Computed properties of Hf2TaSn (Ama2)

This crystal was built from Nb3Sn (Pm-3n) by replacing Nb by Hf, then replacing 33.3% of the Hf by Ta in an ordered pattern.

Method
r2SCAN: meta-GGA DFT (our DFT code), gave the structure
PBEsol: plane-wave DFT (our DFT code), relaxed for itself
PET-OMat-S: machine-learned potential, relaxed for itself
mBEEF: meta-GGA DFT (VASP), relaxed for itself

Computing times, on virtual CPUs of a shared AMD EPYC server
Method | k-points | One run
r2SCAN (our DFT code) | 7×7×7 | 2.7 min on 1 CPU
PBEsol (our DFT code) | 7×7×7 | 95 s on 1 CPU
r2SCAN+D3(BJ)+SOC (our DFT code) | 7×7×7 | 1.9 min on 4 CPUs
mBEEF (VASP) | 7×7×7 | not given
PET-OMat-S | n/a | under 1 s on 1 CPU
One run is the wall time to compute the 8-atom cell from scratch, at fixed geometry with those k-points, plus any analysis of its bands, orbitals and charges, which differs between methods.

mBEEF is a meta-GGA that was fitted to molecules, solids and adsorption together. The density of states is a broadened average over interpolated bands, and can be 20% or more from the value at the Fermi level itself.

Structure
data_Hf2TaSn
_symmetry_space_group_name_H-M 'Ama2'
_symmetry_Int_Tables_number 40
_cell_length_a 5.468
_cell_length_b 7.877
_cell_length_c 7.612
_cell_angle_alpha 90
_cell_angle_beta 90
_cell_angle_gamma 90
loop_
_atom_site_label
_atom_site_fract_x
_atom_site_fract_y
_atom_site_fract_z
Ta1 0.25 0.3845 0.367
Hf1 0.25 0.1246 0.1242
Hf2 0 0 0.509
Sn1 0.75 0.2471 0.2497

Stability
At 0 K, r2SCAN finds no imaginary vibration at the zone centre. Its r2SCAN energy of mixing from Hf3Sn and Ta3Sn in the Pm-3n structure is +47 meV/atom.

Properties
Property | r2SCAN | PBEsol | PET-OMat-S | mBEEF
Formation energy (eV/atom) | −0.139 | −0.164 | −0.128 | −0.175
Volume per atom (Å³) | 20.49 | 19.98 | 20.72 | 19.83
Bulk modulus (GPa) | n/a | 137 | 120 | n/a
Density of states within 0.4 eV of E_F (states/eV per atom) | 1.08 | 1.16 | n/a | 1.10
Shear modulus (GPa) | n/a | 29 | 32 | n/a
Debye temperature from elasticity (K) | n/a | 181 | 191 | n/a

It has no band gap in r2SCAN, and the states at the Fermi level are mainly Hf d and Ta d.